Crystal record: Rb2VWO6 (P4/mmm)

The starting structure is that of K2TaNbO6 (P4/mmm), with Ta replaced by V, K replaced by Rb, and Nb replaced by W.

Method
VASP relaxed the atoms and the lattice in PBE+U, with PBE PAW potentials (O, V_pv, Rb_sv, W_sv), a 520 eV cutoff, Gaussian smearing of 0.05 eV, U = 3.25 eV on V d, U = 6.2 eV on W d and 6×6×2 k-points along the computed cell's own vectors. r2SCAN was run once at that geometry, with no U, from the same starting spins. The spins are collinear and spin–orbit coupling is left out, so no moment has an orbital part. An atom's moment is the part within a sphere round it, so the atoms' moments needn't add up to the cell's. In a test, such moments on V to Ni lay typically 0.2 to 0.4 μB from measured ordered moments. In a test, a search of spin orders like the one below ended with antiparallel spins for three in four known antiferromagnets, and with parallel ones for seven in eight ferromagnets.

Computing times, on virtual CPUs of a shared Intel Xeon server
Method | k-points | Work | Runs | Total CPU time
PBE+U (VASP) | 6×6×2 | 1 cell of 20 atoms, relaxed | 10 | 2.5 h
r2SCAN (VASP) | 6×6×2 | 1 cell of 20 atoms, fixed geometry | 1 | 36 min
A total includes any relaxation, mostly from another method's geometry, and further runs for band edges, spin states, other properties or references, whose cells and meshes can differ.

A machine-learned potential finds that the relaxed structure, once disturbed, distorts and gains about 34 meV per atom or more. In a metal, r2SCAN tends to overstate moments. The PBE+U formation energy is against the pure elements, each relaxed by the same method but with no U on V or W. It includes the fitted corrections of Wang et al. (2021) that the Materials Project uses: −0.687 eV for each O, −1.700 eV for each V and −4.438 eV for each W. In a test on known compounds, such values lay typically 0.05 eV per atom from measured enthalpies, and over 0.18 in one case of ten. It doesn't show whether the crystal is stable against other compounds.

Structure
The crystal is tetragonal (P4/mmm). Its 20-atom cell in fractional coordinates:
a, b, c = 3.976, 3.976, 16.568 Å; α, β, γ = 90°, 90°, 90°
O 0 0 0.1347
O 0 0 0.3653
O 0 0.5 0
O 0.5 0 0
O 0 0.5 0.25
O 0.5 0 0.25
O 0 0 0.6347
O 0 0 0.8653
O 0 0.5 0.5
O 0.5 0 0.5
O 0 0.5 0.75
O 0.5 0 0.75
V 0 0 0
V 0 0 0.5
Rb 0.5 0.5 0.1185
Rb 0.5 0.5 0.3815
Rb 0.5 0.5 0.6185
Rb 0.5 0.5 0.8815
W 0 0 0.25
W 0 0 0.75

Spin moments in μB, in the same order of atoms:
PBE+U: −0.01 0.01 −0.18 −0.18 0.00 0.00 0.01 −0.01 0.18 0.18 0.00 0.00 1.33 −1.33 0.00 0.00 0.00 0.00 0.00 0.00
r2SCAN: −0.02 0.02 −0.15 −0.15 0.00 0.00 0.02 −0.02 0.15 0.15 0.00 0.00 1.17 −1.17 0.00 0.00 0.00 0.00 0.00 0.00

Results
Property | Method and value
Net spin moment of the 20-atom cell | PBE+U gives 0.00 μB, r2SCAN gives 0.00 μB
Formation energy | PBE+U gives −2.158 eV/atom
Volume | PBE+U gives 13.09 Å³ per atom

In PBE+U the state given has antiparallel spins that cancel, and no gap or one of under 0.1 eV. Its spins started with sizes of 3 μB on V. The cell was doubled to hold this order. The crystal was first relaxed from a start with parallel spins, and two other patterns of signs were then tried at that geometry. The lower lay 2 meV per atom of V below the first state, so it was relaxed in its turn and is the one given. The first had parallel spins, with a net moment of 2.00 μB for this cell. So small a difference leaves the true order open. The relaxation kept the symmetry of the atoms and their starting spins. Any distortions of under 0.02 Å were then averaged out.